Relaxed structures: AlI3O9

In AlI3O9, a fraction x of the Al atoms was replaced by Ga. Every composition used one cell of 26 atoms with 2 of these sites, and the atoms and the lattice relaxed.

AlI3O9 (P63), relaxed in r2SCAN:
{"group": "P6_3", "cell": {"a": 9.02, "c": 5.245}, "sites": [["Al", "2b", "1/3", "2/3", 0.0824], ["I", "6c", 0.0225, 0.3354, 0.7238], ["O", "6c", 0.0422, 0.2162, 0.9808], ["O", "6c", 0.132, 0.5498, 0.8764], ["O", "6c", 0.1935, 0.7102, 0.3044]]}

AlI3O9 (P63), relaxed in r2SCAN+D3(BJ)-ATM:
{"group": "P6_3", "cell": {"a": 9.002, "c": 5.182}, "sites": [["Al", "2b", "1/3", "2/3", 0.0824], ["I", "6c", 0.0219, 0.3348, 0.7216], ["O", "6c", 0.042, 0.2159, 0.9824], ["O", "6c", 0.1318, 0.5499, 0.8749], ["O", "6c", 0.1938, 0.7107, 0.3066]]}

AlGaI6O18 (P3), relaxed in PBEsol:
{"group": "P3", "cell": {"a": 8.989, "c": 5.198}, "sites": [["Al", "1c", "2/3", "1/3", 0.0863], ["Ga", "1a", 0, 0, 0.5902], ["I", "3d", 0.0164, 0.6878, 0.2151], ["I", "3d", 0.3592, 0.0043, 0.7175], ["O", "3d", 0.0504, 0.1921, 0.8256], ["O", "3d", 0.1141, 0.5075, 0.9688], ["O", "3d", 0.1656, 0.7198, 0.4699], ["O", "3d", 0.212, 0.1119, 0.3798], ["O", "3d", 0.4641, 0.2208, 0.8791], ["O", "3d", 0.5318, 0.3847, 0.3112]]}

AlGaI6O18 (P3), relaxed in r2SCAN+D3(BJ)-ATM:
{"group": "P3", "cell": {"a": 9.054, "c": 5.216}, "sites": [["Al", "1c", "2/3", "1/3", 0.081], ["Ga", "1a", 0, 0, 0.5844], ["I", "3d", 0.0175, 0.6865, 0.2209], ["I", "3d", 0.3576, 0.0018, 0.7237], ["O", "3d", 0.0446, 0.1883, 0.8171], ["O", "3d", 0.1166, 0.4978, 0.9792], ["O", "3d", 0.1563, 0.7089, 0.4803], ["O", "3d", 0.2087, 0.1162, 0.3727], ["O", "3d", 0.467, 0.2162, 0.8737], ["O", "3d", 0.5293, 0.3794, 0.3029]]}

GaI3O9 (P63), relaxed in r2SCAN:
{"group": "P6_3", "cell": {"a": 9.126, "c": 5.311}, "sites": [["Ga", "2b", "1/3", "2/3", 0.0832], ["I", "6c", 0.0227, 0.3364, 0.7253], ["O", "6c", 0.0482, 0.2205, 0.9758], ["O", "6c", 0.127, 0.5498, 0.8728], ["O", "6c", 0.1916, 0.7129, 0.3113]]}

GaI3O9 (P63), relaxed in r2SCAN+D3(BJ)-ATM:
{"group": "P6_3", "cell": {"a": 9.109, "c": 5.244}, "sites": [["Ga", "2b", "1/3", "2/3", 0.083], ["I", "6c", 0.0219, 0.3357, 0.723], ["O", "6c", 0.0477, 0.2201, 0.9776], ["O", "6c", 0.1266, 0.5498, 0.8711], ["O", "6c", 0.192, 0.7134, 0.3136]]}
